Relaxed structures: AgCu2Sn

In AgCu2Sn, every Sn atom was replaced by Al, In or Sb. Each began in the structure of AgCu2Sn, and the atoms and the lattice relaxed within its symmetry.

AgCu2Sn (P3m1), unstable to distortion according to a learned potential, relaxed in PBE (GPAW):
{"group": "P3m1", "cell": {"a": 4.515, "c": 11.174}, "sites": [["Ag", "1a", 0, 0, 0.2496], ["Ag", "1a", 0, 0, 0.7431], ["Ag", "1c", "2/3", "1/3", 0.8494], ["Cu", "1a", 0, 0, 0.4965], ["Cu", "1b", "1/3", "2/3", 0.1512], ["Cu", "1b", "1/3", "2/3", 0.4029], ["Cu", "1b", "1/3", "2/3", 0.9185], ["Cu", "1c", "2/3", "1/3", 0.1018], ["Cu", "1c", "2/3", "1/3", 0.5892], ["Sn", "1a", 0, 0, 0.0021], ["Sn", "1b", "1/3", "2/3", 0.6471], ["Sn", "1c", "2/3", "1/3", 0.3487]]}

AgCu2In (P3m1), unstable to distortion according to a learned potential, relaxed in PBE (GPAW):
{"group": "P3m1", "cell": {"a": 4.475, "c": 11.097}, "sites": [["Ag", "1a", 0, 0, 0.2502], ["Ag", "1a", 0, 0, 0.7432], ["Ag", "1c", "2/3", "1/3", 0.8533], ["Cu", "1a", 0, 0, 0.4969], ["Cu", "1b", "1/3", "2/3", 0.1477], ["Cu", "1b", "1/3", "2/3", 0.3968], ["Cu", "1b", "1/3", "2/3", 0.9127], ["Cu", "1c", "2/3", "1/3", 0.1057], ["Cu", "1c", "2/3", "1/3", 0.5949], ["In", "1a", 0, 0, 0.0023], ["In", "1b", "1/3", "2/3", 0.6421], ["In", "1c", "2/3", "1/3", 0.3542]]}

AgCu2Al (P3m1), held on the lattice of AgCu2Sn, relaxed in PBE (GPAW):
{"group": "P3m1", "cell": {"a": 4.515, "c": 11.174}, "sites": [["Ag", "1a", 0, 0, 0.2487], ["Ag", "1a", 0, 0, 0.7371], ["Ag", "1c", "2/3", "1/3", 0.859], ["Al", "1a", 0, 0, 0.0027], ["Al", "1b", "1/3", "2/3", 0.6311], ["Al", "1c", "2/3", "1/3", 0.3523], ["Cu", "1a", 0, 0, 0.4936], ["Cu", "1b", "1/3", "2/3", 0.1537], ["Cu", "1b", "1/3", "2/3", 0.3967], ["Cu", "1b", "1/3", "2/3", 0.9289], ["Cu", "1c", "2/3", "1/3", 0.1073], ["Cu", "1c", "2/3", "1/3", 0.5889]]}
